Relaxed structures: MgZnGe

In MgZnGe, every Ge atom was replaced by Si, Ga, Sn or Pb. Each began in the structure of MgZnGe, and the atoms and the lattice relaxed within its symmetry.

MgZnGe (P63/mmc), unstable to distortion according to a learned potential, relaxed in PBEsol (our DFT code):
{"group": "P6_3/mmc", "cell": {"a": 4.19, "c": 7.178}, "sites": [["Ge", "2d", "1/3", "2/3", 0.75], ["Mg", "2a", 0, 0, 0], ["Zn", "2c", "1/3", "2/3", 0.25]]}

MgZnGe (P63/mmc), unstable to distortion according to a learned potential, relaxed in LDA (VASP):
{"group": "P6_3/mmc", "cell": {"a": 4.14, "c": 7.109}, "sites": [["Ge", "2d", "1/3", "2/3", 0.75], ["Mg", "2a", 0, 0, 0], ["Zn", "2c", "1/3", "2/3", 0.25]]}

MgZnGe (P63/mmc), unstable to distortion according to a learned potential, relaxed in HSEsol (our DFT code):
{"group": "P6_3/mmc", "cell": {"a": 4.149, "c": 7.423}, "sites": [["Ge", "2d", "1/3", "2/3", 0.75], ["Mg", "2a", 0, 0, 0], ["Zn", "2c", "1/3", "2/3", 0.25]]}

MgZnGe (P63/mmc), unstable to distortion according to a learned potential, relaxed in HSE06 (our DFT code):
{"group": "P6_3/mmc", "cell": {"a": 4.189, "c": 7.493}, "sites": [["Ge", "2d", "1/3", "2/3", 0.75], ["Mg", "2a", 0, 0, 0], ["Zn", "2c", "1/3", "2/3", 0.25]]}

MgZnSi (P63/mmc), unstable to distortion according to a learned potential, relaxed in PBEsol (our DFT code):
{"group": "P6_3/mmc", "cell": {"a": 4.085, "c": 7.273}, "sites": [["Mg", "2a", 0, 0, 0], ["Si", "2d", "1/3", "2/3", 0.75], ["Zn", "2c", "1/3", "2/3", 0.25]]}

MgZnSi (P63/mmc), unstable to distortion according to a learned potential, relaxed in r2SCAN+SOC (our DFT code):
{"group": "P6_3/mmc", "cell": {"a": 4.075, "c": 7.434}, "sites": [["Mg", "2a", 0, 0, 0], ["Si", "2d", "1/3", "2/3", 0.75], ["Zn", "2c", "1/3", "2/3", 0.25]]}

MgZnSi (P63/mmc), unstable to distortion according to a learned potential, relaxed in HSEsol (our DFT code):
{"group": "P6_3/mmc", "cell": {"a": 4.082, "c": 7.352}, "sites": [["Mg", "2a", 0, 0, 0], ["Si", "2d", "1/3", "2/3", 0.75], ["Zn", "2c", "1/3", "2/3", 0.25]]}

MgZnSi (P63/mmc), unstable to distortion according to a learned potential, relaxed in HSE06 (our DFT code):
{"group": "P6_3/mmc", "cell": {"a": 4.115, "c": 7.41}, "sites": [["Mg", "2a", 0, 0, 0], ["Si", "2d", "1/3", "2/3", 0.75], ["Zn", "2c", "1/3", "2/3", 0.25]]}

MgZnSi (P63/mmc), unstable to distortion according to a learned potential, relaxed in LDA (SIESTA):
{"group": "P6_3/mmc", "cell": {"a": 4.088, "c": 6.921}, "sites": [["Mg", "2a", 0, 0, 0], ["Si", "2d", "1/3", "2/3", 0.75], ["Zn", "2c", "1/3", "2/3", 0.25]]}

MgZnGa (P63/mmc), unstable to distortion according to a learned potential, relaxed in r2SCAN (our DFT code):
{"group": "P6_3/mmc", "cell": {"a": 4.312, "c": 6.481}, "sites": [["Ga", "2d", "1/3", "2/3", 0.75], ["Mg", "2a", 0, 0, 0], ["Zn", "2c", "1/3", "2/3", 0.25]]}

MgZnGa (P63/mmc), unstable to distortion according to a learned potential, relaxed in PBEsol (our DFT code):
{"group": "P6_3/mmc", "cell": {"a": 4.316, "c": 6.42}, "sites": [["Ga", "2d", "1/3", "2/3", 0.75], ["Mg", "2a", 0, 0, 0], ["Zn", "2c", "1/3", "2/3", 0.25]]}

MgZnGa (P63/mmc), unstable to distortion according to a learned potential, relaxed in r2SCAN+SOC (our DFT code):
{"group": "P6_3/mmc", "cell": {"a": 4.312, "c": 6.478}, "sites": [["Ga", "2d", "1/3", "2/3", 0.75], ["Mg", "2a", 0, 0, 0], ["Zn", "2c", "1/3", "2/3", 0.25]]}

MgZnGa (P63/mmc), unstable to distortion according to a learned potential, relaxed in HSEsol (our DFT code):
{"group": "P6_3/mmc", "cell": {"a": 4.357, "c": 6.301}, "sites": [["Ga", "2d", "1/3", "2/3", 0.75], ["Mg", "2a", 0, 0, 0], ["Zn", "2c", "1/3", "2/3", 0.25]]}

MgZnGa (P63/mmc), unstable to distortion according to a learned potential, relaxed in HSE06 (our DFT code):
{"group": "P6_3/mmc", "cell": {"a": 4.406, "c": 6.37}, "sites": [["Ga", "2d", "1/3", "2/3", 0.75], ["Mg", "2a", 0, 0, 0], ["Zn", "2c", "1/3", "2/3", 0.25]]}

MgZnGa (P63/mmc), unstable to distortion according to a learned potential, relaxed in LDA (SIESTA):
{"group": "P6_3/mmc", "cell": {"a": 4.268, "c": 6.266}, "sites": [["Ga", "2d", "1/3", "2/3", 0.75], ["Mg", "2a", 0, 0, 0], ["Zn", "2c", "1/3", "2/3", 0.25]]}

MgZnSn (P63/mmc), unstable to distortion according to a learned potential, relaxed in r2SCAN (our DFT code):
{"group": "P6_3/mmc", "cell": {"a": 4.782, "c": 6.195}, "sites": [["Mg", "2a", 0, 0, 0], ["Sn", "2d", "1/3", "2/3", 0.75], ["Zn", "2c", "1/3", "2/3", 0.25]]}

MgZnSn (P63/mmc), unstable to distortion according to a learned potential, relaxed in PBEsol (our DFT code):
{"group": "P6_3/mmc", "cell": {"a": 4.798, "c": 6.078}, "sites": [["Mg", "2a", 0, 0, 0], ["Sn", "2d", "1/3", "2/3", 0.75], ["Zn", "2c", "1/3", "2/3", 0.25]]}

MgZnSn (P63/mmc), unstable to distortion according to a learned potential, relaxed in r2SCAN+SOC (our DFT code):
{"group": "P6_3/mmc", "cell": {"a": 4.783, "c": 6.188}, "sites": [["Mg", "2a", 0, 0, 0], ["Sn", "2d", "1/3", "2/3", 0.75], ["Zn", "2c", "1/3", "2/3", 0.25]]}

MgZnSn (P63/mmc), unstable to distortion according to a learned potential, relaxed in HSEsol (our DFT code):
{"group": "P6_3/mmc", "cell": {"a": 4.736, "c": 6.251}, "sites": [["Mg", "2a", 0, 0, 0], ["Sn", "2d", "1/3", "2/3", 0.75], ["Zn", "2c", "1/3", "2/3", 0.25]]}

MgZnSn (P63/mmc), unstable to distortion according to a learned potential, relaxed in HSE06 (our DFT code):
{"group": "P6_3/mmc", "cell": {"a": 4.793, "c": 6.305}, "sites": [["Mg", "2a", 0, 0, 0], ["Sn", "2d", "1/3", "2/3", 0.75], ["Zn", "2c", "1/3", "2/3", 0.25]]}

MgZnSn (P63/mmc), unstable to distortion according to a learned potential, relaxed in LDA (SIESTA):
{"group": "P6_3/mmc", "cell": {"a": 4.719, "c": 6.007}, "sites": [["Mg", "2a", 0, 0, 0], ["Sn", "2d", "1/3", "2/3", 0.75], ["Zn", "2c", "1/3", "2/3", 0.25]]}

MgZnPb (P63/mmc), unstable to distortion according to a learned potential, relaxed in PBEsol (our DFT code):
{"group": "P6_3/mmc", "cell": {"a": 4.95, "c": 6.171}, "sites": [["Mg", "2a", 0, 0, 0], ["Pb", "2d", "1/3", "2/3", 0.75], ["Zn", "2c", "1/3", "2/3", 0.25]]}

MgZnPb (P63/mmc), unstable to distortion according to a learned potential, relaxed in LDA (VASP):
{"group": "P6_3/mmc", "cell": {"a": 4.883, "c": 6.1}, "sites": [["Mg", "2a", 0, 0, 0], ["Pb", "2d", "1/3", "2/3", 0.75], ["Zn", "2c", "1/3", "2/3", 0.25]]}

MgZnPb (P63/mmc), unstable to distortion according to a learned potential, relaxed in r2SCAN+SOC (our DFT code):
{"group": "P6_3/mmc", "cell": {"a": 4.946, "c": 6.223}, "sites": [["Mg", "2a", 0, 0, 0], ["Pb", "2d", "1/3", "2/3", 0.75], ["Zn", "2c", "1/3", "2/3", 0.25]]}

MgZnPb (P63/mmc), unstable to distortion according to a learned potential, relaxed in HSEsol (our DFT code):
{"group": "P6_3/mmc", "cell": {"a": 4.935, "c": 6.201}, "sites": [["Mg", "2a", 0, 0, 0], ["Pb", "2d", "1/3", "2/3", 0.75], ["Zn", "2c", "1/3", "2/3", 0.25]]}

MgZnPb (P63/mmc), unstable to distortion according to a learned potential, relaxed in HSE06 (our DFT code):
{"group": "P6_3/mmc", "cell": {"a": 5.002, "c": 6.264}, "sites": [["Mg", "2a", 0, 0, 0], ["Pb", "2d", "1/3", "2/3", 0.75], ["Zn", "2c", "1/3", "2/3", 0.25]]}

MgZnSn (P63/mmc), held on the lattice of MgZnGe, relaxed in r2SCAN (our DFT code):
{"group": "P6_3/mmc", "cell": {"a": 4.15, "c": 7.481}, "sites": [["Mg", "2a", 0, 0, 0], ["Sn", "2d", "1/3", "2/3", 0.75], ["Zn", "2c", "1/3", "2/3", 0.25]]}

MgZnSn (P63/mmc), held on the lattice of MgZnGe, relaxed in PBEsol (our DFT code):
{"group": "P6_3/mmc", "cell": {"a": 4.19, "c": 7.179}, "sites": [["Mg", "2a", 0, 0, 0], ["Sn", "2d", "1/3", "2/3", 0.75], ["Zn", "2c", "1/3", "2/3", 0.25]]}

MgZnSn (P63/mmc), held on the lattice of MgZnGe, relaxed in r2SCAN+SOC (our DFT code):
{"group": "P6_3/mmc", "cell": {"a": 4.149, "c": 7.484}, "sites": [["Mg", "2a", 0, 0, 0], ["Sn", "2d", "1/3", "2/3", 0.75], ["Zn", "2c", "1/3", "2/3", 0.25]]}

MgZnSn (P63/mmc), held on the lattice of MgZnGe, relaxed in HSEsol (our DFT code):
{"group": "P6_3/mmc", "cell": {"a": 4.149, "c": 7.424}, "sites": [["Mg", "2a", 0, 0, 0], ["Sn", "2d", "1/3", "2/3", 0.75], ["Zn", "2c", "1/3", "2/3", 0.25]]}

MgZnSn (P63/mmc), held on the lattice of MgZnGe, relaxed in HSE06 (our DFT code):
{"group": "P6_3/mmc", "cell": {"a": 4.188, "c": 7.497}, "sites": [["Mg", "2a", 0, 0, 0], ["Sn", "2d", "1/3", "2/3", 0.75], ["Zn", "2c", "1/3", "2/3", 0.25]]}

MgZnSn (P63/mmc), held on the lattice of MgZnGe, relaxed in LDA (SIESTA) (doubtful: it relaxed to a cell whose proportions differ from the given one's by over 8%):
{"group": "P6_3/mmc", "cell": {"a": 4.22, "c": 6.675}, "sites": [["Mg", "2a", 0, 0, 0], ["Sn", "2d", "1/3", "2/3", 0.75], ["Zn", "2c", "1/3", "2/3", 0.25]]}
